Relaxed structures: InAs

Biaxial strain was applied to InAs in the (10-10) plane. Positive strain is tensile. The atoms and the rest of the lattice relaxed, so that the only stress is the imposed one.

InAs (P63mc), relaxed in SCAN+rVV10 (VASP):
{"group": "P6_3mc", "cell": {"a": 4.28, "c": 7.057}, "sites": [["As", "2b", "1/3", "2/3", 0.3745], ["In", "2b", "1/3", "2/3", 0.0009]]}

InAs (P63mc), -0.8% biaxial strain in the (10-10) plane, relaxed in r2SCAN (VASP):
{"group": "Cmc2_1", "cell": {"a": 4.277, "b": 7.511, "c": 7.027}, "sites": [["As", "4a", 0, 0.3356, 0.6245], ["In", "4a", 0, 0.3328, 0.0001]]}

InAs (P63mc), -0.8% biaxial strain in the (10-10) plane, relaxed in PBEsol (GPAW):
{"group": "Cmc2_1", "cell": {"a": 4.254, "b": 7.476, "c": 6.991}, "sites": [["As", "4a", 0, 0.3356, 0.6246], ["In", "4a", 0, 0.333, 0]]}

InAs (P63mc), -0.8% biaxial strain in the (10-10) plane, relaxed in LDA (VASP):
{"group": "Cmc2_1", "cell": {"a": 4.224, "b": 7.424, "c": 6.945}, "sites": [["As", "4a", 0, 0.3356, 0.6246], ["In", "4a", 0, 0.3329, 0]]}

InAs (P63mc), -0.8% biaxial strain in the (10-10) plane, relaxed in SCAN+rVV10 (VASP):
{"group": "Cmc2_1", "cell": {"a": 4.245, "b": 7.474, "c": 7.004}, "sites": [["As", "4a", 0, 0.3412, 0.6256], ["In", "4a", 0, 0.3269, 0.999]]}

InAs (P63mc), -0.8% biaxial strain in the (10-10) plane, relaxed in HSE06 (VASP):
{"group": "Cmc2_1", "cell": {"a": 4.274, "b": 7.506, "c": 7.011}, "sites": [["As", "4a", 0, 0.3354, 0.6243], ["In", "4a", 0, 0.3329, 0.0003]]}

InAs (P63mc), +0.8% biaxial strain in the (10-10) plane, relaxed in r2SCAN (VASP):
{"group": "Cmc2_1", "cell": {"a": 4.346, "b": 7.424, "c": 7.14}, "sites": [["As", "4a", 0, 0.3313, 0.8744], ["In", "4a", 0, 0.3337, 0.501]]}

InAs (P63mc), +0.8% biaxial strain in the (10-10) plane, relaxed in PBEsol (GPAW):
{"group": "Cmc2_1", "cell": {"a": 4.322, "b": 7.38, "c": 7.104}, "sites": [["As", "4a", 0, 0.3312, 0.8743], ["In", "4a", 0, 0.3336, 0.5011]]}

InAs (P63mc), +0.8% biaxial strain in the (10-10) plane, relaxed in LDA (VASP):
{"group": "Cmc2_1", "cell": {"a": 4.292, "b": 7.329, "c": 7.057}, "sites": [["As", "4a", 0, 0.3312, 0.6258], ["In", "4a", 0, 0.3336, 0.9988]]}

InAs (P63mc), +0.8% biaxial strain in the (10-10) plane, relaxed in SCAN+rVV10 (VASP):
{"group": "Cmc2_1", "cell": {"a": 4.314, "b": 7.387, "c": 7.117}, "sites": [["As", "4a", 0, 0.3269, 0.8737], ["In", "4a", 0, 0.3391, 0.5017]]}

InAs (P63mc), +0.8% biaxial strain in the (10-10) plane, relaxed in HSE06 (VASP):
{"group": "Cmc2_1", "cell": {"a": 4.343, "b": 7.419, "c": 7.125}, "sites": [["As", "4a", 0, 0.3311, 0.6254], ["In", "4a", 0, 0.334, 0.9992]]}

InAs (P63mc), +1.6% biaxial strain in the (10-10) plane, relaxed in r2SCAN (VASP):
{"group": "Cmc2_1", "cell": {"a": 4.38, "b": 7.384, "c": 7.197}, "sites": [["As", "4a", 0, 0.3295, 0.8739], ["In", "4a", 0, 0.3338, 0.5015]]}

InAs (P63mc), +1.6% biaxial strain in the (10-10) plane, relaxed in PBEsol (GPAW):
{"group": "Cmc2_1", "cell": {"a": 4.357, "b": 7.336, "c": 7.16}, "sites": [["As", "4a", 0, 0.329, 0.8738], ["In", "4a", 0, 0.334, 0.5016]]}

InAs (P63mc), +1.6% biaxial strain in the (10-10) plane, relaxed in LDA (VASP):
{"group": "Cmc2_1", "cell": {"a": 4.326, "b": 7.285, "c": 7.113}, "sites": [["As", "4a", 0, 0.3292, 0.8737], ["In", "4a", 0, 0.3339, 0.5017]]}

InAs (P63mc), +1.6% biaxial strain in the (10-10) plane, relaxed in SCAN+rVV10 (VASP):
{"group": "Cmc2_1", "cell": {"a": 4.348, "b": 7.33, "c": 7.173}, "sites": [["As", "4a", 0, 0.327, 0.8734], ["In", "4a", 0, 0.3366, 0.502]]}

InAs (P63mc), +1.6% biaxial strain in the (10-10) plane, relaxed in HSE06 (VASP) (doubtful: the k-mesh, or the interpolation on it, may be too coarse):
{"group": "Cmc2_1", "cell": {"a": 4.378, "b": 7.377, "c": 7.181}, "sites": [["As", "4a", 0, 0.3288, 0.6255], ["In", "4a", 0, 0.3353, 0.9991]]}

InAs (P63mc), +1.6% biaxial strain in the (10-10) plane, other dimensions held, relaxed in r2SCAN (VASP):
{"group": "Cmc2_1", "cell": {"a": 4.38, "b": 7.467, "c": 7.197}, "sites": [["As", "4a", 0, 0.3311, 0.8743], ["In", "4a", 0, 0.3337, 0.5011]]}

InAs (P63mc), +1.6% biaxial strain in the (10-10) plane, other dimensions held, relaxed in PBEsol (GPAW):
{"group": "Cmc2_1", "cell": {"a": 4.357, "b": 7.427, "c": 7.16}, "sites": [["As", "4a", 0, 0.3311, 0.8743], ["In", "4a", 0, 0.3336, 0.5011]]}

InAs (P63mc), +1.6% biaxial strain in the (10-10) plane, other dimensions held, relaxed in LDA (VASP):
{"group": "Cmc2_1", "cell": {"a": 4.326, "b": 7.375, "c": 7.113}, "sites": [["As", "4a", 0, 0.3311, 0.8742], ["In", "4a", 0, 0.3335, 0.5012]]}

InAs (P63mc), +1.6% biaxial strain in the (10-10) plane, other dimensions held, relaxed in SCAN+rVV10 (VASP):
{"group": "Cmc2_1", "cell": {"a": 4.348, "b": 7.412, "c": 7.173}, "sites": [["As", "4a", 0, 0.327, 0.8738], ["In", "4a", 0, 0.3384, 0.5016]]}

InAs (P63mc), +1.6% biaxial strain in the (10-10) plane, other dimensions held, relaxed in HSE06 (VASP) (doubtful: the k-mesh, or the interpolation on it, may be too coarse):
{"group": "Cmc2_1", "cell": {"a": 4.378, "b": 7.463, "c": 7.181}, "sites": [["As", "4a", 0, 0.3305, 0.625], ["In", "4a", 0, 0.335, 0.9996]]}
